Relaxed structures: K2HgSnCl6

In K2HgSnCl6, every Cl atom was replaced by Br or I. Each began in the structure of K2HgSnCl6, and the atoms and the lattice relaxed within its symmetry.

K2HgSnBr6 (P4/mmm), held on the lattice of K2HgSnCl6, relaxed in PBE (VASP):
{"group": "P4/mmm", "cell": {"a": 5.45, "c": 10.895}, "sites": [["Br", "2e", 0, 0.5, 0.5], ["Br", "2f", 0, 0.5, 0], ["Br", "2g", 0, 0, 0.2494], ["Hg", "1b", 0, 0, 0.5], ["K", "2h", 0.5, 0.5, 0.2786], ["Sn", "1a", 0, 0, 0]]}
